Relaxed structures: Ti3MoCu2

In Ti3MoCu2, a fraction x of the Mo atoms was replaced by Ta. Every composition used one cell of 12 atoms with 2 of these sites, and the atoms and the lattice relaxed.

Ti3MoCu2 (P4/mmm), relaxed in PBEsol (our DFT code):
{"group": "P4/mmm", "cell": {"a": 3.143, "c": 8.78}, "sites": [["Cu", "2h", 0.5, 0.5, 0.1589], ["Mo", "1d", 0.5, 0.5, 0.5], ["Ti", "1a", 0, 0, 0], ["Ti", "2g", 0, 0, 0.3353]]}

Ti3MoCu2 (P4/mmm), relaxed in vdW-DF3-opt2 (Quantum ESPRESSO):
{"group": "P4/mmm", "cell": {"a": 3.156, "c": 8.8}, "sites": [["Cu", "2h", 0.5, 0.5, 0.1591], ["Mo", "1d", 0.5, 0.5, 0.5], ["Ti", "1a", 0, 0, 0], ["Ti", "2g", 0, 0, 0.3353]]}

Ti3MoCu2 (P4/mmm), relaxed in HSE06 (our DFT code):
{"group": "P4/mmm", "cell": {"a": 3.173, "c": 8.904}, "sites": [["Cu", "2h", 0.5, 0.5, 0.1582], ["Mo", "1d", 0.5, 0.5, 0.5], ["Ti", "1a", 0, 0, 0], ["Ti", "2g", 0, 0, 0.3397]]}

Ti3MoCu2 (P4/mmm), relaxed in HSEsol (our DFT code):
{"group": "P4/mmm", "cell": {"a": 3.148, "c": 8.78}, "sites": [["Cu", "2h", 0.5, 0.5, 0.1576], ["Mo", "1d", 0.5, 0.5, 0.5], ["Ti", "1a", 0, 0, 0], ["Ti", "2g", 0, 0, 0.3387]]}

Ti6TaMoCu4 (I4/mmm), relaxed in vdW-DF3-opt2 (Quantum ESPRESSO):
{"group": "I4/mmm", "cell": {"a": 4.464, "c": 17.914}, "sites": [["Cu", "4e", 0, 0, 0.1708], ["Cu", "4e", 0, 0, 0.3295], ["Mo", "2a", 0, 0, 0], ["Ta", "2b", 0, 0, 0.5], ["Ti", "4d", 0, 0.5, 0.25], ["Ti", "8g", 0, 0.5, 0.0849]]}

Ti6TaMoCu4 (I4/mmm), relaxed in r2SCAN (our DFT code):
{"group": "I4/mmm", "cell": {"a": 4.445, "c": 18.329}, "sites": [["Cu", "4e", 0, 0, 0.1703], ["Cu", "4e", 0, 0, 0.3304], ["Mo", "2a", 0, 0, 0], ["Ta", "2b", 0, 0, 0.5], ["Ti", "4d", 0, 0.5, 0.25], ["Ti", "8g", 0, 0.5, 0.0853]]}

Ti6TaMoCu4 (I4/mmm), relaxed in HSE06 (our DFT code):
{"group": "I4/mmm", "cell": {"a": 4.444, "c": 18.536}, "sites": [["Cu", "4e", 0, 0, 0.1717], ["Cu", "4e", 0, 0, 0.3293], ["Mo", "2a", 0, 0, 0], ["Ta", "2b", 0, 0, 0.5], ["Ti", "4d", 0, 0.5, 0.25], ["Ti", "8g", 0, 0.5, 0.0842]]}

Ti6TaMoCu4 (I4/mmm), relaxed in HSEsol (our DFT code):
{"group": "I4/mmm", "cell": {"a": 4.421, "c": 18.162}, "sites": [["Cu", "4e", 0, 0, 0.172], ["Cu", "4e", 0, 0, 0.3287], ["Mo", "2a", 0, 0, 0], ["Ta", "2b", 0, 0, 0.5], ["Ti", "4d", 0, 0.5, 0.25], ["Ti", "8g", 0, 0.5, 0.0844]]}

Ti3TaCu2 (P4/mmm), relaxed in PBEsol (our DFT code):
{"group": "P4/mmm", "cell": {"a": 2.771, "c": 11.684}, "sites": [["Cu", "2h", 0.5, 0.5, 0.1558], ["Ta", "1d", 0.5, 0.5, 0.5], ["Ti", "1a", 0, 0, 0], ["Ti", "2g", 0, 0, 0.3125]]}

Ti3TaCu2 (P4/mmm), relaxed in vdW-DF3-opt2 (Quantum ESPRESSO):
{"group": "P4/mmm", "cell": {"a": 2.783, "c": 11.708}, "sites": [["Cu", "2h", 0.5, 0.5, 0.1561], ["Ta", "1d", 0.5, 0.5, 0.5], ["Ti", "1a", 0, 0, 0], ["Ti", "2g", 0, 0, 0.3128]]}

Ti3TaCu2 (P4/mmm), relaxed in r2SCAN (our DFT code) (doubtful: this method may have relaxed the cell to another structure than the given one):
{"group": "P4/mmm", "cell": {"a": 2.898, "c": 11.025}, "sites": [["Cu", "2h", 0.5, 0.5, 0.1548], ["Ta", "1d", 0.5, 0.5, 0.5], ["Ti", "1a", 0, 0, 0], ["Ti", "2g", 0, 0, 0.3122]]}

Ti3TaCu2 (P4/mmm), relaxed in HSE06 (our DFT code) (doubtful: this method may have relaxed the cell to another structure than the given one):
{"group": "P4/mmm", "cell": {"a": 2.932, "c": 10.894}, "sites": [["Cu", "2h", 0.5, 0.5, 0.1523], ["Ta", "1d", 0.5, 0.5, 0.5], ["Ti", "1a", 0, 0, 0], ["Ti", "2g", 0, 0, 0.3138]]}

Ti3TaCu2 (P4/mmm), relaxed in HSEsol (our DFT code) (doubtful: this method may have relaxed the cell to another structure than the given one):
{"group": "P4/mmm", "cell": {"a": 2.903, "c": 10.794}, "sites": [["Cu", "2h", 0.5, 0.5, 0.1522], ["Ta", "1d", 0.5, 0.5, 0.5], ["Ti", "1a", 0, 0, 0], ["Ti", "2g", 0, 0, 0.3126]]}
